Crystal record: La10Ag8ZnPt (I4/mmm)

This crystal was modelled from La5Ag4Cu (P4/mmm) by replacing 50% of the Cu by Zn in an ordered pattern, then replacing Cu by Pt.

How was it computed?
The geometry is from r2SCAN (500 eV cutoff) under symmetry constraints. Single-point runs followed with the hybrid HSE06. Values from PBEsol follow a separate relaxation.

Computing times, on virtual CPUs of a shared AMD EPYC server
Method | k-points | One run
r2SCAN | 6×6×6 | 2.6 min on 2 CPUs
PBEsol | 6×6×6 | 1.7 min on 2 CPUs
r2SCAN+SOC | 6×6×6 | 2.4 min on 8 CPUs
HSE06 | 6×6×6 | 2.6 min on 16 CPUs
HISS | 6×6×6 | 2.8 min on 16 CPUs
One run is the wall time to compute the 20-atom cell from scratch, at fixed geometry with those k-points, plus any analysis of its bands, orbitals and charges, which differs between methods.

HSE06 tends to make a metal's bands too wide and its moments too large, so a GGA is often nearer to measurement. The density of states is a broadened average over interpolated bands, and can be 20% or more from the value at the Fermi level itself.

Where are the atoms?
The crystal is tetragonal (I4/mmm). Its primitive cell in POSCAR format:
La10Ag8ZnPt
1.0
-3.7829 3.7829 0
-3.7829 -3.7829 0
3.7829 0 19.045
Zn Pt Ag La
1 1 8 10
Direct
0.25 0.75 0.5
0.75 0.25 0.5
0.0506 0.5506 0.1012
0.5505 0.0505 0.1009
0.4494 0.9494 0.8988
0.9495 0.4495 0.8991
0.1524 0.6524 0.3049
0.6502 0.1502 0.3005
0.3476 0.8476 0.6951
0.8498 0.3498 0.6995
0 0 0
0.5 0.5 0
0.1013 0.1013 0.2027
0.6013 0.6013 0.2027
0.3987 0.3987 0.7973
0.8987 0.8987 0.7973
0.2037 0.2037 0.4074
0.7037 0.7037 0.4074
0.2963 0.2963 0.5926
0.7963 0.7963 0.5926

What does the calculation predict?
Property | r2SCAN | HSE06 | PBEsol
Formation energy (eV/atom) | −0.359 | n/a | −0.307
Volume per atom (Å³) | 27.25 | n/a | 25.95
Density of states within 0.4 eV of E_F (states/eV per atom) | 0.92 | 0.73 | 1.02

It has no band gap in r2SCAN, and the states at the Fermi level are mainly La d. It has none in HSE06 or HISS either.

What is known of its stability?
At 0 K, PBEsol finds a vibration that is very soft or unstable.